Relaxed structures: Ta2WMo

Films of Ta2WMo with (110) faces were cut to different thicknesses. Each has the bulk's composition, and bare surfaces. The in-plane lattice was held at the bulk's, and all atoms relaxed.

Ta2WMo (P4mm), relaxed in PBEsol (GPAW):
{"group": "P4mm", "cell": {"a": 3.188, "c": 6.483}, "sites": [["Mo", "1b", 0.5, 0.5, 0.7509], ["Ta", "1a", 0, 0, 0.9994], ["Ta", "1b", 0.5, 0.5, 0.2627], ["W", "1a", 0, 0, 0.5143]]}

The (110) surface of Ta2WMo (P4mm), 4.5 Å film, relaxed in r2SCAN (VASP):
8
Lattice="6.5397 0 0 0 4.5358 0 0 0 15.2547" pbc="T T F"
Ta 4.797 0 6.536
Mo 1.629 0 6.601
Ta 0.025 2.268 6.557
W 3.18 2.268 6.627
W 3.18 0 8.628
Ta 0.025 0 8.698
Mo 1.629 2.268 8.654
Ta 4.797 2.268 8.718

The (110) surface of Ta2WMo (P4mm), 4.5 Å film, relaxed in PBEsol (GPAW):
8
Lattice="6.4833 0 0 0 4.5082 0 0 0 15.2547" pbc="T T F"
Ta 4.764 0 6.536
Mo 1.614 0 6.611
Ta 0.016 2.254 6.558
W 3.154 2.254 6.631
W 3.154 0 8.624
Mo 1.614 2.254 8.643
Ta 0.016 0 8.697
Ta 4.764 2.254 8.719

The (110) surface of Ta2WMo (P4mm), 6.8 Å film, relaxed in r2SCAN (VASP):
12
Lattice="6.5397 0 0 0 4.5358 0 0 0 17.5094" pbc="T T F"
Ta 4.795 0 6.473
Ta 0.02 2.268 6.488
Mo 1.643 0 6.558
W 3.169 2.268 6.591
W 3.201 0 8.755
Ta 6.529 0 8.755
Mo 1.613 2.268 8.755
Ta 4.836 2.268 8.755
W 3.169 2.268 10.919
Mo 1.643 0 10.952
Ta 4.795 0 11.036
Ta 0.02 2.268 11.021

The (110) surface of Ta2WMo (P4mm), 6.8 Å film, relaxed in PBEsol (GPAW):
12
Lattice="6.4833 0 0 0 4.5082 0 0 0 17.5094" pbc="T T F"
Ta 4.757 0 6.484
Ta 0.019 2.254 6.494
Mo 1.63 0 6.579
W 3.138 2.254 6.604
W 3.179 0 8.755
Ta 6.468 0 8.755
Mo 1.594 2.254 8.755
Ta 4.8 2.254 8.755
Mo 1.63 0 10.93
W 3.138 2.254 10.905
Ta 4.757 0 11.026
Ta 0.019 2.254 11.016

The (110) surface of Ta2WMo (P4mm), 9.0 Å film, relaxed in r2SCAN (VASP):
16
Lattice="6.5397 0 0 0 4.5358 0 0 0 19.764" pbc="T T F"
Mo 1.647 0 6.548
Ta 4.788 0 6.491
Ta 0.024 2.268 6.518
W 3.161 2.268 6.597
W 3.19 0 8.737
Ta 6.538 0 8.727
Mo 1.624 2.268 8.742
Ta 4.83 2.268 8.74
Mo 1.624 0 11.022
Ta 4.83 0 11.024
W 3.19 2.268 11.027
Ta 6.538 2.268 11.037
Ta 0.024 0 13.246
W 3.161 0 13.167
Mo 1.647 2.268 13.216
Ta 4.788 2.268 13.273

The (110) surface of Ta2WMo (P4mm), 9.0 Å film, relaxed in PBEsol (GPAW):
16
Lattice="6.4833 0 0 0 4.5082 0 0 0 19.764" pbc="T T F"
Ta 4.752 0 6.509
Ta 0.021 2.254 6.528
Mo 1.633 0 6.58
W 3.134 2.254 6.616
W 3.166 0 8.747
Ta 6.477 0 8.734
Mo 1.604 2.254 8.75
Ta 4.792 2.254 8.746
Mo 1.604 0 11.014
Ta 4.792 0 11.018
W 3.166 2.254 11.017
Ta 6.477 2.254 11.03
W 3.134 0 13.148
Ta 0.021 0 13.236
Mo 1.633 2.254 13.184
Ta 4.752 2.254 13.255
